Relaxed structures: In3Al3SbP2As3

Films of In3Al3SbP2As3 with (10-10) faces were cut to different thicknesses. Each has the bulk's composition, and bare surfaces. Indices refer to the conventional cell of the ordered crystal (P31m). The in-plane lattice was held at the bulk's, and all atoms relaxed.

The (10-10) surface of In3Al3SbP2As3 (P31m), 6.2 Å film, relaxed in PBEsol:
12
Lattice="7.1765 0 0 0 6.8293 0 0 0 17.4826" pbc="T T F"
As 1.361 4.409 6.311
P 5.832 0.771 6.595
In 6.366 3.185 6.996
Al 0.694 6.608 7.049
Al 5.03 0.14 8.741
Sb 2.419 0.909 8.741
In 2.266 3.77 8.741
As 4.838 4.461 8.741
Al 0.694 6.608 10.433
In 6.366 3.185 10.487
P 5.832 0.771 10.888
As 1.361 4.409 11.172

The (10-10) surface of In3Al3SbP2As3 (P31m), 12.4 Å film, relaxed in PBEsol:
24
Lattice="7.1765 0 0 0 6.8293 0 0 0 23.6978" pbc="T T F"
As 1.327 4.373 6.2
P 5.883 0.733 6.692
In 6.416 3.14 7.081
Al 0.711 6.507 7.141
In 2.346 3.643 8.526
As 4.837 4.423 8.707
Al 4.992 0.073 8.768
Sb 2.41 0.837 8.81
P 5.961 0.804 10.838
As 1.165 4.426 10.762
In 5.942 3.381 10.862
Al 1.069 0.057 11.002
Al 4.658 0.057 12.696
In 2.354 3.381 12.835
P 2.373 0.804 12.86
As 4.754 4.426 12.936
Al 1.404 0.073 14.93
Sb 5.998 0.837 14.888
As 1.248 4.423 14.991
In 5.934 3.643 15.172
In 2.827 3.14 16.616
Al 4.299 6.507 16.557
P 2.295 0.733 17.006
As 4.915 4.373 17.497

The (10-10) surface of In3Al3SbP2As3 (P31m), 18.6 Å film, relaxed in PBEsol:
36
Lattice="7.1765 0 0 0 6.8293 0 0 0 29.9131" pbc="T T F"
As 1.357 4.366 6.198
P 5.899 0.714 6.72
In 6.441 3.127 7.049
Al 0.726 6.484 7.167
In 2.356 3.623 8.529
As 4.845 4.412 8.648
Al 5.004 0.058 8.797
Sb 2.418 0.82 8.849
In 5.957 3.36 10.785
As 1.175 4.405 10.763
P 5.966 0.787 10.875
Al 1.073 0.033 11.039
Al 4.658 0.04 12.74
In 2.354 3.348 12.84
As 4.728 4.41 12.817
P 2.37 0.781 12.914
Al 1.359 0.032 14.957
Sb 5.957 0.802 14.957
In 5.958 3.594 14.957
As 1.247 4.401 14.957
P 2.37 0.781 16.999
In 2.354 3.348 17.073
As 4.728 4.41 17.096
Al 4.658 0.04 17.173
Al 1.073 0.033 18.874
P 5.966 0.787 19.038
In 5.957 3.36 19.128
As 1.175 4.405 19.15
Al 5.004 0.058 21.117
Sb 2.418 0.82 21.064
As 4.845 4.412 21.265
In 2.356 3.623 21.384
Al 0.726 6.484 22.746
In 6.441 3.127 22.865
P 5.899 0.714 23.193
As 1.357 4.366 23.715
